Relaxed structures: TiZn

Films of TiZn with (101) faces were cut to different thicknesses. Each has the bulk's composition, and bare surfaces. Indices refer to the conventional cell of the ordered crystal (P4/mmm). On the cubic axes of the simpler crystal in which Ti and Zn aren't told apart, (101) is of the type {111}. The in-plane lattice was held at the bulk's, and all atoms relaxed.

TiZn (P4/mmm), relaxed in r2SCAN:
{"group": "P4/mmm", "cell": {"a": 2.857, "c": 3.724}, "sites": [["Ti", "1a", 0, 0, 0], ["Zn", "1d", 0.5, 0.5, 0.5]]}

TiZn (P4/mmm), relaxed in PBEsol:
{"group": "P4/mmm", "cell": {"a": 2.819, "c": 3.735}, "sites": [["Ti", "1a", 0, 0, 0], ["Zn", "1d", 0.5, 0.5, 0.5]]}

TiZn (P4/mmm), relaxed in r2SCAN+rVV10:
{"group": "P4/mmm", "cell": {"a": 2.847, "c": 3.713}, "sites": [["Ti", "1a", 0, 0, 0], ["Zn", "1d", 0.5, 0.5, 0.5]]}

The (101) surface of TiZn (P4/mmm), 4.5 Å film, relaxed in r2SCAN:
4
Lattice="4.6941 0 0 0 2.8571 0 0 0 15.2504" pbc="T T F"
Zn 0.966 1.429 6.089
Ti 3.313 0 6.964
Ti 0.966 0 8.286
Zn 3.313 1.429 9.161

The (101) surface of TiZn (P4/mmm), 4.5 Å film, relaxed in PBEsol:
4
Lattice="4.6801 0 0 0 2.8195 0 0 0 15.2504" pbc="T T F"
Zn 0.963 1.41 6.081
Ti 3.303 0 6.97
Ti 0.963 0 8.28
Zn 3.303 1.41 9.17

The (101) surface of TiZn (P4/mmm), 4.5 Å film, relaxed in r2SCAN+rVV10:
4
Lattice="4.678 0 0 0 2.8474 0 0 0 15.2504" pbc="T T F"
Zn 0.962 1.424 6.087
Ti 3.301 0 6.963
Ti 0.962 0 8.287
Zn 3.301 1.424 9.163

The (101) surface of TiZn (P4/mmm), 9.0 Å film, relaxed in r2SCAN:
8
Lattice="4.6941 0 0 0 2.8571 0 0 0 19.7512" pbc="T T F"
Ti 2.855 0 6.544
Zn 0.478 1.429 6.482
Zn 3.575 1.429 8.748
Ti 1.235 0 8.765
Ti 4.33 0 10.986
Zn 1.99 1.429 11.003
Ti 2.711 0 13.207
Zn 0.393 1.429 13.269

The (101) surface of TiZn (P4/mmm), 9.0 Å film, relaxed in PBEsol:
8
Lattice="4.6801 0 0 0 2.8195 0 0 0 19.7512" pbc="T T F"
Zn 0.448 1.41 6.5
Ti 2.814 0 6.586
Ti 1.214 0 8.77
Zn 3.55 1.41 8.764
Ti 4.335 0 10.981
Zn 1.998 1.41 10.987
Ti 2.735 0 13.165
Zn 0.421 1.41 13.251

The (101) surface of TiZn (P4/mmm), 9.0 Å film, relaxed in r2SCAN+rVV10:
8
Lattice="4.678 0 0 0 2.8474 0 0 0 19.7512" pbc="T T F"
Ti 2.85 0 6.547
Zn 0.483 1.424 6.493
Ti 1.234 0 8.768
Zn 3.566 1.424 8.75
Ti 4.312 0 10.983
Zn 1.98 1.424 11.001
Ti 2.696 0 13.205
Zn 0.386 1.424 13.258

The (101) surface of TiZn (P4/mmm), 13.5 Å film, relaxed in r2SCAN:
12
Lattice="4.6941 0 0 0 2.8571 0 0 0 24.252" pbc="T T F"
Ti 2.877 0 6.524
Zn 0.502 1.429 6.468
Zn 3.572 1.429 8.738
Ti 1.241 0 8.761
Ti 4.269 0 10.999
Zn 1.914 1.429 11.005
Zn 0.245 1.429 13.247
Ti 2.584 0 13.253
Ti 0.917 0 15.492
Zn 3.281 1.429 15.514
Ti 3.976 0 17.728
Zn 1.657 1.429 17.784

The (101) surface of TiZn (P4/mmm), 13.5 Å film, relaxed in PBEsol:
12
Lattice="4.6801 0 0 0 2.8195 0 0 0 24.252" pbc="T T F"
Zn 0.483 1.41 6.494
Ti 2.847 0 6.565
Ti 1.214 0 8.773
Zn 3.542 1.41 8.765
Ti 4.247 0 11.008
Zn 1.901 1.41 11.009
Ti 2.585 0 13.244
Zn 0.252 1.41 13.243
Ti 0.938 0 15.479
Zn 3.291 1.41 15.487
Ti 3.985 0 17.687
Zn 1.67 1.41 17.758

The (101) surface of TiZn (P4/mmm), 13.5 Å film, relaxed in r2SCAN+rVV10:
12
Lattice="4.678 0 0 0 2.8474 0 0 0 24.252" pbc="T T F"
Ti 2.877 0 6.533
Zn 0.51 1.424 6.485
Zn 3.566 1.424 8.746
Ti 1.244 0 8.77
Ti 4.256 0 11.002
Zn 1.909 1.424 11.009
Zn 0.243 1.424 13.243
Ti 2.574 0 13.25
Ti 0.908 0 15.482
Zn 3.263 1.424 15.506
Ti 3.953 0 17.719
Zn 1.641 1.424 17.767

The (101) surface of TiZn (P4/mmm), 18.0 Å film, relaxed in r2SCAN:
16
Lattice="4.6941 0 0 0 2.8571 0 0 0 28.7528" pbc="T T F"
Ti 2.833 0 6.516
Zn 0.46 1.429 6.463
Ti 1.217 0 8.75
Zn 3.545 1.429 8.731
Ti 4.261 0 10.989
Zn 1.903 1.429 10.996
Ti 2.573 0 13.25
Zn 0.225 1.429 13.243
Ti 0.873 0 15.503
Zn 3.221 1.429 15.51
Ti 3.879 0 17.764
Zn 1.543 1.429 17.757
Ti 2.23 0 20.003
Zn 4.595 1.429 20.022
Ti 0.613 0 22.237
Zn 2.986 1.429 22.29

The (101) surface of TiZn (P4/mmm), 18.0 Å film, relaxed in PBEsol:
16
Lattice="4.6801 0 0 0 2.8195 0 0 0 28.7528" pbc="T T F"
Zn 0.412 1.41 6.506
Ti 2.776 0 6.576
Ti 1.159 0 8.78
Zn 3.486 1.41 8.774
Ti 4.208 0 11.011
Zn 1.861 1.41 11.017
Ti 2.55 0 13.254
Zn 0.21 1.41 13.252
Ti 0.886 0 15.499
Zn 3.226 1.41 15.501
Ti 3.907 0 17.742
Zn 1.575 1.41 17.736
Ti 2.277 0 19.973
Zn 4.63 1.41 19.979
Ti 0.66 0 22.177
Zn 3.024 1.41 22.247

The (101) surface of TiZn (P4/mmm), 18.0 Å film, relaxed in r2SCAN+rVV10:
16
Lattice="4.678 0 0 0 2.8474 0 0 0 28.7528" pbc="T T F"
Ti 2.874 0 6.529
Zn 0.509 1.424 6.486
Zn 3.573 1.424 8.744
Ti 1.252 0 8.765
Ti 4.269 0 10.998
Zn 1.92 1.424 11.005
Zn 0.231 1.424 13.246
Ti 2.571 0 13.253
Ti 0.863 0 15.5
Zn 3.203 1.424 15.506
Zn 1.514 1.424 17.748
Ti 3.844 0 17.755
Ti 2.183 0 19.988
Zn 4.539 1.424 20.009
Ti 0.56 0 22.224
Zn 2.925 1.424 22.267
